Relaxed structures: LaFe2Ge2

A uniaxial stress strained LaFe2Ge2 along [100]. Positive strain is tensile. The atoms and the rest of the lattice relaxed, so that the only stress is the imposed one.

LaFe2Ge2 (I4/mmm), relaxed in HSEsol (our DFT code):
{"group": "I4/mmm", "cell": {"a": 4.11, "c": 9.778}, "sites": [["Fe", "4d", 0, 0.5, 0.25], ["Ge", "4e", 0, 0, 0.3514], ["La", "2a", 0, 0, 0]]}

LaFe2Ge2 (I4/mmm), relaxed in LDA (CP2K):
{"group": "I4/mmm", "cell": {"a": 4.046, "c": 9.976}, "sites": [["Fe", "4d", 0, 0.5, 0.25], ["Ge", "4e", 0, 0, 0.3588], ["La", "2a", 0, 0, 0]]}

LaFe2Ge2 (I4/mmm), -0.8% uniaxial strain along [100], relaxed in r2SCAN (our DFT code):
{"group": "Immm", "cell": {"a": 4.089, "b": 4.131, "c": 10.135}, "sites": [["Fe", "4j", 0, 0.5, 0.2512], ["Ge", "4i", 0, 0, 0.3564], ["La", "2a", 0, 0, 0]]}

LaFe2Ge2 (I4/mmm), -0.8% uniaxial strain along [100], relaxed in PBEsol (our DFT code):
{"group": "Immm", "cell": {"a": 4.05, "b": 4.093, "c": 10.029}, "sites": [["Fe", "4j", 0, 0.5, 0.2513], ["Ge", "4i", 0, 0, 0.3604], ["La", "2a", 0, 0, 0]]}

LaFe2Ge2 (I4/mmm), -0.8% uniaxial strain along [100], relaxed in HSE06 (our DFT code):
{"group": "Immm", "cell": {"a": 4.115, "b": 4.156, "c": 9.904}, "sites": [["Fe", "4j", 0, 0.5, 0.251], ["Ge", "4i", 0, 0, 0.3509], ["La", "2a", 0, 0, 0]]}

LaFe2Ge2 (I4/mmm), +0.8% uniaxial strain along [100], relaxed in r2SCAN (our DFT code):
{"group": "Immm", "cell": {"a": 4.112, "b": 4.155, "c": 10.078}, "sites": [["Fe", "4j", 0, 0.5, 0.2511], ["Ge", "4i", 0, 0, 0.356], ["La", "2a", 0, 0, 0]]}

LaFe2Ge2 (I4/mmm), +0.8% uniaxial strain along [100], relaxed in PBEsol (our DFT code):
{"group": "Immm", "cell": {"a": 4.072, "b": 4.115, "c": 9.971}, "sites": [["Fe", "4j", 0, 0.5, 0.2513], ["Ge", "4i", 0, 0, 0.3599], ["La", "2a", 0, 0, 0]]}

LaFe2Ge2 (I4/mmm), +0.8% uniaxial strain along [100], relaxed in HSE06 (our DFT code):
{"group": "Immm", "cell": {"a": 4.141, "b": 4.181, "c": 9.862}, "sites": [["Fe", "4j", 0, 0.5, 0.251], ["Ge", "4i", 0, 0, 0.3504], ["La", "2a", 0, 0, 0]]}

LaFe2Ge2 (I4/mmm), +1.6% uniaxial strain along [100], relaxed in r2SCAN (our DFT code):
{"group": "Immm", "cell": {"a": 4.103, "b": 4.188, "c": 10.053}, "sites": [["Fe", "4j", 0, 0.5, 0.2522], ["Ge", "4i", 0, 0, 0.3558], ["La", "2a", 0, 0, 0]]}

LaFe2Ge2 (I4/mmm), +1.6% uniaxial strain along [100], relaxed in PBEsol (our DFT code):
{"group": "Immm", "cell": {"a": 4.061, "b": 4.148, "c": 9.945}, "sites": [["Fe", "4j", 0, 0.5, 0.2525], ["Ge", "4i", 0, 0, 0.3596], ["La", "2a", 0, 0, 0]]}

LaFe2Ge2 (I4/mmm), +1.6% uniaxial strain along [100], relaxed in HSE06 (our DFT code):
{"group": "Immm", "cell": {"a": 4.134, "b": 4.214, "c": 9.839}, "sites": [["Fe", "4j", 0, 0.5, 0.2519], ["Ge", "4i", 0, 0, 0.3503], ["La", "2a", 0, 0, 0]]}

LaFe2Ge2 (I4/mmm), +1.6% uniaxial strain along [100], relaxed in HSEsol (our DFT code):
{"group": "Immm", "cell": {"a": 4.092, "b": 4.176, "c": 9.735}, "sites": [["Fe", "4j", 0, 0.5, 0.2522], ["Ge", "4i", 0, 0, 0.3511], ["La", "2a", 0, 0, 0]]}

LaFe2Ge2 (I4/mmm), +1.6% uniaxial strain along [100], relaxed in LDA (CP2K):
{"group": "Immm", "cell": {"a": 4.027, "b": 4.11, "c": 9.919}, "sites": [["Fe", "4j", 0, 0.5, 0.2523], ["Ge", "4i", 0, 0, 0.3583], ["La", "2a", 0, 0, 0]]}

LaFe2Ge2 (I4/mmm), +1.6% uniaxial strain along [100], other dimensions held, relaxed in r2SCAN (our DFT code):
{"group": "Immm", "cell": {"a": 4.122, "b": 4.188, "c": 10.105}, "sites": [["Fe", "4j", 0, 0.5, 0.2517], ["Ge", "4i", 0, 0, 0.3551], ["La", "2a", 0, 0, 0]]}

LaFe2Ge2 (I4/mmm), +1.6% uniaxial strain along [100], other dimensions held, relaxed in PBEsol (our DFT code):
{"group": "Immm", "cell": {"a": 4.083, "b": 4.148, "c": 9.999}, "sites": [["Fe", "4j", 0, 0.5, 0.2519], ["Ge", "4i", 0, 0, 0.359], ["La", "2a", 0, 0, 0]]}

LaFe2Ge2 (I4/mmm), +1.6% uniaxial strain along [100], other dimensions held, relaxed in HSE06 (our DFT code):
{"group": "Immm", "cell": {"a": 4.148, "b": 4.214, "c": 9.884}, "sites": [["Fe", "4j", 0, 0.5, 0.2516], ["Ge", "4i", 0, 0, 0.3496], ["La", "2a", 0, 0, 0]]}
